Sc2O2ClBr (P4mm)

This crystal was modelled from La2O2ClBr (P4mm) by replacing La by Sc.

VASP relaxed the cell in PBEsol, with PBE PAW potentials (O, Cl, Sc_sv, Br), a 520 eV cutoff, Gaussian smearing of 0.02 eV, at least 30 steps in each loop of a response to a field. A copy was also relaxed with the hybrid HSE06 (VASP), the machine-learned potential MACE-MPA-0 and r2SCAN (GPAW).

Computing times, on virtual CPUs of a shared Intel Xeon server
Method | k-points | One run
PBEsol (VASP) | 6×6×3 | not given
r2SCAN (GPAW) | 6×6×3 | 3.4 min on 2 CPUs
HSE06 (VASP) | 4×4×2 | not given
MACE-MPA-0 | n/a | under 1 s on 1 CPU
One run is the wall time to compute the 6-atom cell from scratch, at fixed geometry with those k-points, plus any analysis of its bands, orbitals and charges, which differs between methods. Semilocal runs correct the energies, forces and stresses of HSE06 (VASP) for a coarse k-mesh, and a single run's time leaves them out.

The cell's proportions changed by 32% as it relaxed. A machine-learned potential finds that this structure, once disturbed, distorts and gains at least 100 meV per atom. The formation energy's elemental references include the Br2 molecule. The HSE06 k-mesh is coarse, which can put its gap about 0.05 eV off.

Band gap (eV): PBEsol gives 3.59, HSE06 gives 4.98, r2SCAN gives 4.00
Formation energy (eV/atom): PBEsol gives −2.923, HSE06 gives −3.018, MACE-MPA-0 gives −2.942
Volume per atom (Å³): PBEsol gives 17.27, HSE06 gives 18.64, MACE-MPA-0 gives 19.06, r2SCAN gives 17.69
Bulk modulus (GPa): PBEsol gives 33
Harmonic-mean electron mass (m_e): r2SCAN gives 3.048
Mean electronic permittivity: PBEsol gives 4.54
Shear modulus (GPa): PBEsol gives 20
Highest TO phonon at Γ (cm⁻¹): PBEsol gives 608, MACE-MPA-0 gives 559

In PBEsol the gap is indirect; the valence edge is mainly Br p; the conduction edge is mainly Sc d.

At 0 K, PBEsol finds no imaginary vibration at the zone centre, though MACE-MPA-0 finds a vibration that is very soft or unstable.

The crystal is tetragonal, P4mm (No. 99), with a = 3.555 Å, c = 8.203 Å. Its sites are O 2c (0, 1/2, 0.166); Cl 1b (1/2, 1/2, 0.859); Br 1a (0, 0, 0.493); Sc 1a (0, 0, 0.038), 1b (1/2, 1/2, 0.294).